AgPtCuAl5 (P4mm)

AgPtCuAl5 was modelled from CoPtCuAl5 (P4mm; itself made from CuAl3 by substitution) by replacing Co by Ag.

VASP relaxed the cell in r2SCAN, with PBE PAW potentials (Al, Cu, Ag, Pt), a 500 eV cutoff, Gaussian smearing of 0.1 eV. A copy was also relaxed with the machine-learned potential PET-OMat-S.

Computing times, on virtual CPUs of a shared Intel Xeon server
Method | k-points | One run
r2SCAN (VASP) | 14×14×3 | 2.3 min on 6 CPUs
OFR2 (VASP) | 14×14×3 | 2.8 min on 2 CPUs
SCAN (VASP) | 14×14×3 | 14 min on 2 CPUs
RPA@PBEsol (VASP) | n/a | 99 min on 16 CPUs
PET-OMat-S | n/a | under 1 s on 1 CPU
One run is the wall time to compute the 8-atom cell from scratch, at fixed geometry with those k-points, plus any analysis of its bands, orbitals and charges, which differs between methods. The RPA's time for a cell covers about twenty starts of its program, on the primitive cell and several k-meshes, which count as one run.

Optical values are for the mean permittivity over polarisations, from direct transitions, broadened by 0.1 eV or more, and lack excitons, local fields and phonons. They have a k-mesh of their own (28×28×6), which can leave them a few per cent off. Free electrons have Gaussian fillings of 0.2 eV here, and an assumed damping of 0.1 eV. In tests on known metals, the reflectance of orange or red light was typically 5 points off, but up to 30 in coloured ones such as copper and gold. In tests on known crystals, the index and extinction at 193 nm were typically 0.1 off, and at times 0.6. The density of states is a broadened average over interpolated bands, and can be 20% or more from the value at the Fermi level itself.

{"space_group": "P4mm (No. 99)", "abc_angstrom": [2.829, 2.829, 14.993], "angles": [90, 90, 90], "sites": [["Al", "1b", 0.5, 0.5, 0.1119], ["Al", "1b", 0.5, 0.5, 0.3813], ["Al", "1a", 0, 0, 0.7518], ["Al", "1b", 0.5, 0.5, 0.6156], ["Al", "1b", 0.5, 0.5, 0.8915], ["Ag", "1a", 0, 0, 0.2476], ["Cu", "1a", 0, 0, 0.0035], ["Pt", "1a", 0, 0, 0.4969]]}

Property | r2SCAN | PET-OMat-S
Formation energy (eV/atom) | −0.285 | −0.274
Volume per atom (Å³) | 14.99 | 15.34
Reflectance at 589 nm (%) | 72.2 | n/a
Refractive index at 589 nm | 2.48 | n/a
Extinction coefficient at 193 nm | 1.87 | n/a
Bulk modulus (GPa) | n/a | 101
Density of states at E_F (states/eV per atom) | 0.27 | n/a

It has no band gap in r2SCAN. r2SCAN-L in the program VASP has no result, as it failed a test of convergence. The force field EAM has no result, as it relaxes the parent to another structure.

At 0 K, PET-OMat-S finds it unstable, with imaginary vibration in a supercell of 32 atoms (down to 34i cm⁻¹). The RPA's numerical error is about 5 meV per atom in a crystal with a clear gap and 15 in one without, or at times three times that, so it doesn't resolve smaller differences. In RPA@PBEsol (VASP), at the r2SCAN geometry and so with some strain energy, this crystal's formation energy from the elements is −0.276 eV/atom.